Relaxed structures: MgLa4Cu

Films of MgLa4Cu were cut with (110) or (101) faces. Each has the bulk's composition, and bare surfaces. Indices refer to the conventional cell of the ordered crystal (P4/mmm). The in-plane lattice was held at the bulk's, and all atoms relaxed.

The (110) surface of MgLa4Cu (P4/mmm), 10.4 Å film, relaxed in r2SCAN:
24
Lattice="12.9801 0 0 0 5.3487 0 0 0 20.8371" pbc="T T F"
Mg 0 2.674 6.332
La 2.027 0 6.486
La 10.954 0 6.486
La 4.828 2.674 6.533
La 8.152 2.674 6.533
Cu 6.49 0 6.724
La 2.175 2.674 9.012
Cu 6.49 2.674 8.985
La 10.806 2.674 9.012
La 4.672 0 9.106
La 8.308 0 9.106
Mg 0 0 9.172
Mg 0 2.674 11.665
La 4.672 2.674 11.732
La 8.308 2.674 11.732
La 2.175 0 11.825
La 10.806 0 11.825
Cu 6.49 0 11.852
Cu 6.49 2.674 14.113
La 4.828 0 14.304
La 8.152 0 14.304
La 2.027 2.674 14.351
La 10.954 2.674 14.351
Mg 0 0 14.506

The (110) surface of MgLa4Cu (P4/mmm), 10.4 Å film, relaxed in PBEsol:
24
Lattice="12.5957 0 0 0 5.2237 0 0 0 20.8371" pbc="T T F"
Mg 0 2.612 6.423
La 2.054 0 6.61
La 10.542 0 6.61
La 4.658 2.612 6.553
La 7.937 2.612 6.553
Cu 6.298 0 6.773
Cu 6.298 2.612 9.016
La 4.533 0 9.145
La 8.063 0 9.145
La 2.13 2.612 9.065
La 10.465 2.612 9.065
Mg 0 0 9.189
Mg 0 2.612 11.648
La 4.533 2.612 11.692
La 8.063 2.612 11.692
La 2.13 0 11.772
Cu 6.298 0 11.822
La 10.465 0 11.772
Cu 6.298 2.612 14.064
La 2.054 2.612 14.227
La 10.542 2.612 14.227
La 4.658 0 14.284
La 7.937 0 14.284
Mg 0 0 14.414

The (101) surface of MgLa4Cu (P4/mmm), 10.6 Å film, relaxed in r2SCAN:
18
Lattice="13.5199 0 0 0 3.7821 0 0 0 22.6896" pbc="T T F"
La 1.13 1.891 6.541
La 7.495 0 6.868
Mg 11.759 0 7.149
Cu 6.132 1.891 8.554
La 3.714 0 8.866
La 9.617 1.891 9.113
La 0.164 1.891 9.463
La 7.012 0 10.651
Mg 11.377 0 11.345
Cu 4.617 1.891 11.345
La 2.222 0 12.039
La 9.069 1.891 13.227
La 13.137 1.891 13.577
La 5.519 0 13.823
Cu 3.102 1.891 14.136
Mg 10.995 0 15.541
La 1.739 0 15.822
La 8.103 1.891 16.149

The (101) surface of MgLa4Cu (P4/mmm), 10.6 Å film, relaxed in PBEsol:
18
Lattice="13.1262 0 0 0 3.6937 0 0 0 22.6896" pbc="T T F"
La 1.178 1.847 6.645
La 7.257 0 6.963
Mg 11.442 0 7.168
Cu 5.869 1.847 8.649
La 3.518 0 8.922
La 9.345 1.847 9.115
La 0.218 1.847 9.505
La 6.868 0 10.669
Mg 11.045 0 11.345
Cu 4.482 1.847 11.345
La 2.097 0 12.02
La 8.746 1.847 13.185
La 12.746 1.847 13.575
La 5.447 0 13.768
Cu 3.096 1.847 14.04
Mg 10.649 0 15.522
La 1.708 0 15.727
La 7.786 1.847 16.044
